Relaxed structures: CoAlSi

In CoAlSi, every Al atom was replaced by Ge or Sn. Each began in the structure of CoAlSi, and the atoms and the lattice relaxed within its symmetry.

CoAlSi (F-43m), relaxed in N12 (VASP):
{"group": "F-43m", "cell": {"a": 5.417}, "sites": [["Al", "4c", 0.25, 0.25, 0.25], ["Co", "4a", 0, 0, 0], ["Si", "4d", 0.25, 0.25, 0.75]]}

CoAlSi (F-43m), relaxed in r2SCAN+rVV10 (our DFT code):
{"group": "F-43m", "cell": {"a": 5.445}, "sites": [["Al", "4c", 0.25, 0.25, 0.25], ["Co", "4a", 0, 0, 0], ["Si", "4d", 0.25, 0.25, 0.75]]}

CoGeSi (F-43m), relaxed in N12 (VASP):
{"group": "F-43m", "cell": {"a": 5.429}, "sites": [["Co", "4a", 0, 0, 0], ["Ge", "4c", 0.25, 0.25, 0.25], ["Si", "4d", 0.25, 0.25, 0.75]]}

CoSnSi (F-43m), relaxed in N12 (VASP):
{"group": "F-43m", "cell": {"a": 5.723}, "sites": [["Co", "4a", 0, 0, 0], ["Si", "4d", 0.25, 0.25, 0.75], ["Sn", "4c", 0.25, 0.25, 0.25]]}

CoSnSi (F-43m), relaxed in r2SCAN+rVV10 (our DFT code):
{"group": "F-43m", "cell": {"a": 5.741}, "sites": [["Co", "4a", 0, 0, 0], ["Si", "4d", 0.25, 0.25, 0.75], ["Sn", "4c", 0.25, 0.25, 0.25]]}

CoSnSi (F-43m), held on the lattice of CoAlSi, spin-polarized, relaxed in r2SCAN (our DFT code):
{"group": "F-43m", "cell": {"a": 5.454}, "sites": [["Co", "4a", 0, 0, 0], ["Si", "4d", 0.25, 0.25, 0.75], ["Sn", "4c", 0.25, 0.25, 0.25]]}

CoSnSi (F-43m), held on the lattice of CoAlSi, spin-polarized, relaxed in PBEsol (our DFT code):
{"group": "F-43m", "cell": {"a": 5.448}, "sites": [["Co", "4a", 0, 0, 0], ["Si", "4d", 0.25, 0.25, 0.75], ["Sn", "4c", 0.25, 0.25, 0.25]]}

CoSnSi (F-43m), held on the lattice of CoAlSi, spin-polarized, relaxed in N12 (VASP):
{"group": "F-43m", "cell": {"a": 5.417}, "sites": [["Co", "4a", 0, 0, 0], ["Si", "4d", 0.25, 0.25, 0.75], ["Sn", "4c", 0.25, 0.25, 0.25]]}

CoSnSi (F-43m), held on the lattice of CoAlSi, spin-polarized, relaxed in LDA (GPAW):
{"group": "F-43m", "cell": {"a": 5.413}, "sites": [["Co", "4a", 0, 0, 0], ["Si", "4d", 0.25, 0.25, 0.75], ["Sn", "4c", 0.25, 0.25, 0.25]]}

CoSnSi (F-43m), held on the lattice of CoAlSi, spin-polarized, relaxed in r2SCAN+rVV10 (our DFT code):
{"group": "F-43m", "cell": {"a": 5.445}, "sites": [["Co", "4a", 0, 0, 0], ["Si", "4d", 0.25, 0.25, 0.75], ["Sn", "4c", 0.25, 0.25, 0.25]]}
